Relaxed structures: LiSrAs

In LiSrAs, a fraction x of the Li atoms was replaced by Ag. Every composition used one cell of 12 atoms with 4 of these sites, and the atoms and the lattice relaxed.

Li3AgSr4As4 (I-42m), relaxed in PBEsol (our DFT code):
{"group": "I-42m", "cell": {"a": 6.232, "c": 14.215}, "sites": [["Ag", "2a", 0, 0, 0], ["As", "8i", 0.2457, 0.2457, 0.6123], ["Li", "2b", 0, 0, 0.5], ["Li", "4c", 0, 0.5, 0], ["Sr", "8i", 0.2474, 0.2474, 0.8379]]}

Li3AgSr4As4 (I-42m), relaxed in r2SCAN (our DFT code):
{"group": "I-42m", "cell": {"a": 6.31, "c": 14.314}, "sites": [["Ag", "2a", 0, 0, 0], ["As", "8i", 0.2449, 0.2449, 0.6125], ["Li", "2b", 0, 0, 0.5], ["Li", "4c", 0, 0.5, 0], ["Sr", "8i", 0.2472, 0.2472, 0.8383]]}

Li3AgSr4As4 (I-42m), relaxed in SOGGA (VASP):
{"group": "I-42m", "cell": {"a": 6.225, "c": 14.16}, "sites": [["Ag", "2a", 0, 0, 0], ["As", "8i", 0.2462, 0.2462, 0.6117], ["Li", "2b", 0, 0, 0.5], ["Li", "4c", 0, 0.5, 0], ["Sr", "8i", 0.2478, 0.2478, 0.838]]}

Li3AgSr4As4 (I-42m), relaxed in LDA (SIESTA):
{"group": "I-42m", "cell": {"a": 6.174, "c": 14.016}, "sites": [["Ag", "2a", 0, 0, 0], ["As", "8i", 0.245, 0.245, 0.6123], ["Li", "2b", 0, 0, 0.5], ["Li", "4c", 0, 0.5, 0], ["Sr", "8i", 0.2477, 0.2477, 0.8385]]}

LiAgSr2As2 (P-4m2), relaxed in HSE06 (our DFT code):
{"group": "P-4m2", "cell": {"a": 4.458, "c": 7.266}, "sites": [["Ag", "1b", 0.5, 0.5, 0], ["As", "2g", 0, 0.5, 0.7705], ["Li", "1a", 0, 0, 0], ["Sr", "2g", 0, 0.5, 0.3236]]}

LiAgSr2As2 (P-4m2), relaxed in PBEsol (our DFT code):
{"group": "P-4m2", "cell": {"a": 4.407, "c": 7.169}, "sites": [["Ag", "1b", 0.5, 0.5, 0], ["As", "2g", 0, 0.5, 0.7718], ["Li", "1a", 0, 0, 0], ["Sr", "2g", 0, 0.5, 0.3233]]}

LiAgSr2As2 (P-4m2), relaxed in r2SCAN (our DFT code):
{"group": "P-4m2", "cell": {"a": 4.464, "c": 7.233}, "sites": [["Ag", "1b", 0.5, 0.5, 0], ["As", "2g", 0, 0.5, 0.7705], ["Li", "1a", 0, 0, 0], ["Sr", "2g", 0, 0.5, 0.3227]]}

LiAgSr2As2 (P-4m2), relaxed in SOGGA (VASP):
{"group": "P-4m2", "cell": {"a": 4.398, "c": 7.146}, "sites": [["Ag", "1b", 0.5, 0.5, 0], ["As", "2g", 0, 0.5, 0.7733], ["Li", "1a", 0, 0, 0], ["Sr", "2g", 0, 0.5, 0.3234]]}

LiAgSr2As2 (P-4m2), relaxed in LDA (SIESTA):
{"group": "P-4m2", "cell": {"a": 4.361, "c": 7.079}, "sites": [["Ag", "1b", 0.5, 0.5, 0], ["As", "2g", 0, 0.5, 0.7709], ["Li", "1a", 0, 0, 0], ["Sr", "2g", 0, 0.5, 0.3229]]}

LiAg3Sr4As4 (I-42m), relaxed in PBEsol (our DFT code):
{"group": "I-42m", "cell": {"a": 6.224, "c": 14.526}, "sites": [["Ag", "2b", 0, 0, 0.5], ["Ag", "4c", 0, 0.5, 0], ["As", "8i", 0.2461, 0.2461, 0.1158], ["Li", "2a", 0, 0, 0], ["Sr", "8i", 0.2475, 0.2475, 0.3383]]}

LiAg3Sr4As4 (I-42m), relaxed in r2SCAN (our DFT code):
{"group": "I-42m", "cell": {"a": 6.308, "c": 14.66}, "sites": [["Ag", "2b", 0, 0, 0.5], ["Ag", "4c", 0, 0.5, 0], ["As", "8i", 0.2452, 0.2452, 0.1171], ["Li", "2a", 0, 0, 0], ["Sr", "8i", 0.2471, 0.2471, 0.3384]]}

LiAg3Sr4As4 (I-42m), relaxed in SOGGA (VASP):
{"group": "I-42m", "cell": {"a": 6.206, "c": 14.486}, "sites": [["Ag", "2b", 0, 0, 0.5], ["Ag", "4c", 0, 0.5, 0], ["As", "8i", 0.2466, 0.2466, 0.115], ["Li", "2a", 0, 0, 0], ["Sr", "8i", 0.2478, 0.2478, 0.3381]]}

LiAg3Sr4As4 (I-42m), relaxed in LDA (SIESTA):
{"group": "I-42m", "cell": {"a": 6.156, "c": 14.319}, "sites": [["Ag", "2b", 0, 0, 0.5], ["Ag", "4c", 0, 0.5, 0], ["As", "8i", 0.2456, 0.2456, 0.1165], ["Li", "2a", 0, 0, 0], ["Sr", "8i", 0.2476, 0.2476, 0.3383]]}

AgSrAs (P4/nmm), relaxed in HSE06 (our DFT code):
{"group": "P4/nmm", "origin": 2, "cell": {"a": 4.468, "c": 7.411}, "sites": [["Ag", "2a", 0.25, 0.75, 0], ["As", "2c", 0.25, 0.25, 0.2375], ["Sr", "2c", 0.25, 0.25, 0.6764]]}

AgSrAs (P4/nmm), relaxed in PBEsol (our DFT code):
{"group": "P4/nmm", "origin": 2, "cell": {"a": 4.405, "c": 7.308}, "sites": [["Ag", "2a", 0.25, 0.75, 0], ["As", "2c", 0.25, 0.25, 0.2349], ["Sr", "2c", 0.25, 0.25, 0.6775]]}

AgSrAs (P4/nmm), relaxed in r2SCAN (our DFT code):
{"group": "P4/nmm", "origin": 2, "cell": {"a": 4.463, "c": 7.392}, "sites": [["Ag", "2a", 0.25, 0.75, 0], ["As", "2c", 0.25, 0.25, 0.2384], ["Sr", "2c", 0.25, 0.25, 0.6776]]}

AgSrAs (P4/nmm), relaxed in SOGGA (VASP):
{"group": "P4/nmm", "origin": 2, "cell": {"a": 4.387, "c": 7.291}, "sites": [["Ag", "2a", 0.25, 0.75, 0], ["As", "2c", 0.25, 0.25, 0.2329], ["Sr", "2c", 0.25, 0.25, 0.6767]]}

AgSrAs (P4/nmm), relaxed in LDA (SIESTA):
{"group": "P4/nmm", "origin": 2, "cell": {"a": 4.354, "c": 7.206}, "sites": [["Ag", "2a", 0.25, 0.75, 0], ["As", "2c", 0.25, 0.25, 0.2365], ["Sr", "2c", 0.25, 0.25, 0.6774]]}
